Relaxed structures: Y4AlS3

One point defect at a time was put into Y4AlS3: Al vacancy; Y vacancy (next to 2 Al and 4 S); Y interstitial. The perfect cell has 32 atoms. Its lattice was held, and the atoms relaxed.

A neutral Al vacancy in Y4AlS3 (Cmmm), 32-atom cell, relaxed in r2SCAN:
{"group": "Immm", "cell": {"a": 8.173, "b": 11.4, "c": 15.606}, "sites": [["Al", "2d", 0, 0.5, 0], ["Al", "4j", 0, 0.5, 0.2473], ["S", "2a", 0, 0, 0], ["S", "2c", 0, 0, 0.5], ["S", "4i", 0, 0, 0.2466], ["S", "16o", 0.2481, 0.2527, 0.3762], ["Y", "4g", 0, 0.2495, 0], ["Y", "4h", 0, 0.25, 0.5], ["Y", "8l", 0, 0.2502, 0.2501], ["Y", "8m", 0.2392, 0, 0.3757], ["Y", "8m", 0.2498, 0.5, 0.3739]]}

A neutral Al vacancy in Y4AlS3 (Cmmm), 32-atom cell, relaxed in PBEsol:
{"group": "Immm", "cell": {"a": 8.075, "b": 11.207, "c": 15.374}, "sites": [["Al", "2d", 0, 0.5, 0], ["Al", "4j", 0, 0.5, 0.2461], ["S", "2a", 0, 0, 0], ["S", "2c", 0, 0, 0.5], ["S", "4i", 0, 0, 0.2459], ["S", "16o", 0.2479, 0.2522, 0.3759], ["Y", "4g", 0, 0.2457, 0], ["Y", "4h", 0, 0.2482, 0.5], ["Y", "8l", 0, 0.2468, 0.2499], ["Y", "8m", 0.2348, 0, 0.3755], ["Y", "8m", 0.2464, 0, 0.125]]}

A neutral Y vacancy (next to 2 Al and 4 S) in Y4AlS3 (Cmmm), 32-atom cell, relaxed in r2SCAN:
{"group": "Imm2", "cell": {"a": 11.4, "b": 15.606, "c": 8.173}, "sites": [["Al", "4d", 0, 0.0918, 0.5311], ["Al", "4d", 0, 0.3753, 0.5007], ["S", "4c", 0.2415, 0.5, 0.2452], ["S", "4c", 0.2486, 0.5, 0.7433], ["S", "4d", 0, 0.1283, 0.0009], ["S", "4d", 0, 0.3707, 0.0009], ["S", "8e", 0.2492, 0.2491, 0.2474], ["Y", "2a", 0, 0, 0.2256], ["Y", "2b", 0, 0.5, 0.2381], ["Y", "2b", 0, 0.5, 0.7595], ["Y", "4d", 0, 0.2421, 0.2593], ["Y", "4d", 0, 0.2458, 0.7504], ["Y", "8e", 0.2487, 0.1243, 0.9931], ["Y", "8e", 0.2489, 0.3763, 0.9973]]}

A neutral Y vacancy (next to 2 Al and 4 S) in Y4AlS3 (Cmmm), 32-atom cell, relaxed in PBEsol:
{"group": "Imm2", "cell": {"a": 11.207, "b": 15.374, "c": 8.075}, "sites": [["Al", "4d", 0, 0.0901, 0.5385], ["Al", "4d", 0, 0.3775, 0.4999], ["S", "4c", 0.2451, 0.5, 0.2447], ["S", "4c", 0.2493, 0.5, 0.7437], ["S", "4d", 0, 0.1264, 0.9979], ["S", "4d", 0, 0.3701, 0.0017], ["S", "8e", 0.2493, 0.2491, 0.2466], ["Y", "2a", 0, 0, 0.2258], ["Y", "2b", 0, 0.5, 0.232], ["Y", "2b", 0, 0.5, 0.7657], ["Y", "4d", 0, 0.243, 0.2544], ["Y", "4d", 0, 0.2471, 0.7539], ["Y", "8e", 0.2453, 0.3755, 0.9968], ["Y", "8e", 0.2455, 0.1242, 0.9929]]}

A neutral Y interstitial in Y4AlS3 (Cmmm), 32-atom cell, relaxed in r2SCAN:
{"group": "Imm2", "cell": {"a": 8.173, "b": 15.606, "c": 11.4}, "sites": [["Al", "4d", 0, 0.125, 0.5025], ["Al", "4d", 0, 0.3752, 0.5012], ["S", "4c", 0.2081, 0.5, 0.2496], ["S", "4c", 0.2449, 0, 0.2397], ["S", "4d", 0, 0.1261, 0.9955], ["S", "4d", 0, 0.3711, 0.0015], ["S", "8e", 0.2373, 0.2378, 0.2508], ["Y", "2a", 0, 0, 0.6745], ["Y", "4c", 0.2208, 0.5, 0.9793], ["Y", "4c", 0.2389, 0, 0.9932], ["Y", "4d", 0, 0.1194, 0.2439], ["Y", "4d", 0, 0.1697, 0.7597], ["Y", "4d", 0, 0.3648, 0.2508], ["Y", "4d", 0, 0.3833, 0.7529], ["Y", "8e", 0.2414, 0.2496, 0.0024]]}

A neutral Y interstitial in Y4AlS3 (Cmmm), 32-atom cell, relaxed in PBEsol:
{"group": "Imm2", "cell": {"a": 8.075, "b": 15.374, "c": 11.207}, "sites": [["Al", "4d", 0, 0.1234, 0.4996], ["Al", "4d", 0, 0.3742, 0.5022], ["S", "4c", 0.2045, 0, 0.2479], ["S", "4c", 0.247, 0.5, 0.2394], ["S", "4d", 0, 0.1288, 0], ["S", "4d", 0, 0.3733, 0.9971], ["S", "8e", 0.2385, 0.2634, 0.2524], ["Y", "2b", 0, 0.5, 0.6772], ["Y", "4c", 0.2198, 0, 0.9816], ["Y", "4c", 0.2332, 0.5, 0.9904], ["Y", "4d", 0, 0.1167, 0.7538], ["Y", "4d", 0, 0.1376, 0.2463], ["Y", "4d", 0, 0.3307, 0.7627], ["Y", "4d", 0, 0.3817, 0.2414], ["Y", "8e", 0.2387, 0.2508, 0.0037]]}
